Relaxed structures: PtNiTe2

Biaxial strain was applied to PtNiTe2 in the (0001) plane. Positive strain is tensile. The atoms and the rest of the lattice relaxed, so that the only stress is the imposed one.

PtNiTe2 (R3m), -0.5% biaxial strain in the (0001) plane, relaxed in PBE+D3(BJ) (GPAW):
{"group": "R3m", "cell": {"a": 3.859, "c": 19.086}, "sites": [["Ni", "3a", 0, 0, 0.6285], ["Pt", "3a", 0, 0, 0.3641], ["Te", "3a", 0, 0, 0.1016], ["Te", "3a", 0, 0, 0.9058]]}

PtNiTe2 (R3m), +0.5% biaxial strain in the (0001) plane, relaxed in PBE+D3(BJ) (GPAW):
{"group": "R3m", "cell": {"a": 3.898, "c": 18.835}, "sites": [["Ni", "3a", 0, 0, 0.3713], ["Pt", "3a", 0, 0, 0.6361], ["Te", "3a", 0, 0, 0.0937], ["Te", "3a", 0, 0, 0.8988]]}

PtNiTe2 (R3m), +1% biaxial strain in the (0001) plane, relaxed in PBE+D3(BJ) (GPAW):
{"group": "R3m", "cell": {"a": 3.917, "c": 18.717}, "sites": [["Ni", "3a", 0, 0, 0.3713], ["Pt", "3a", 0, 0, 0.6362], ["Te", "3a", 0, 0, 0.0935], ["Te", "3a", 0, 0, 0.899]]}

PtNiTe2 (R3m), +1% biaxial strain in the (0001) plane, other dimensions held, relaxed in PBE+D3(BJ) (GPAW):
{"group": "R3m", "cell": {"a": 3.917, "c": 18.957}, "sites": [["Ni", "3a", 0, 0, 0.3711], ["Pt", "3a", 0, 0, 0.6363], ["Te", "3a", 0, 0, 0.0929], ["Te", "3a", 0, 0, 0.8998]]}
